Crystal record: Sc2Y2GaAs5 (R-3m)

This crystal was modelled from Sc2In2GaN5 (R-3m; itself made from ScN by substitution) by replacing In by Y, then replacing N by As.

The geometry is from r2SCAN (our DFT code, 500 eV cutoff) under symmetry constraints. Values from PBEsol (our DFT code) and the machine-learned potential PET-OMAD-S follow a separate relaxation.

Computing times, on virtual CPUs of a shared AMD EPYC server
Method | k-points | One run
r2SCAN (our DFT code) | 10×10×10 | 2.9 min on 2 CPUs
r2SCAN (VASP) | 10×10×10 | not given
PBEsol (our DFT code) | 10×10×10 | 1.9 min on 1 CPU
HLE17 (VASP) | 10×10×10 | not given
r2SCAN+SOC (our DFT code) | 10×10×10 | 4.2 min on 6 CPUs
HISS (our DFT code) | 6×6×6 | 2.8 min on 8 CPUs
HSE06 (our DFT code) | 10×10×10 | 76 s on 16 CPUs
PET-OMAD-S | n/a | under 1 s on 1 CPU
One run is the wall time to compute the 10-atom cell from scratch, at fixed geometry with those k-points, plus any analysis of its bands, orbitals and charges, which differs between methods.

A machine-learned potential finds that this structure, once disturbed, distorts and gains at least 44 meV per atom. The density of states is a broadened average over interpolated bands, and can be 20% or more from the value at the Fermi level itself.

data_Sc2Y2GaAs5
_symmetry_space_group_name_H-M 'R-3m'
_symmetry_Int_Tables_number 166
_cell_length_a 3.956
_cell_length_b 3.956
_cell_length_c 48.574
_cell_angle_alpha 90
_cell_angle_beta 90
_cell_angle_gamma 120
loop_
_atom_site_label
_atom_site_fract_x
_atom_site_fract_y
_atom_site_fract_z
As1 0 0 0.5
As2 0 0 0.0951
As3 0 0 0.3031
Sc1 0 0 0.397
Ga1 0 0 0
Y1 0 0 0.2022

Method | Formation energy (eV/atom) | Volume per atom (Å³) | Density of states at E_F (states/eV per atom)
r2SCAN | −1.290 | 21.94 | 0.16
PBEsol | −1.113 | 21.24 | 0.23
PET-OMAD-S | −1.119 | 21.29 | n/a

It has no band gap in r2SCAN, and the states at the Fermi level are mainly As p, Y d and Sc d. It has none in HSE06 either.

At 0 K, PET-OMAD-S finds almost no stiffness against one strain.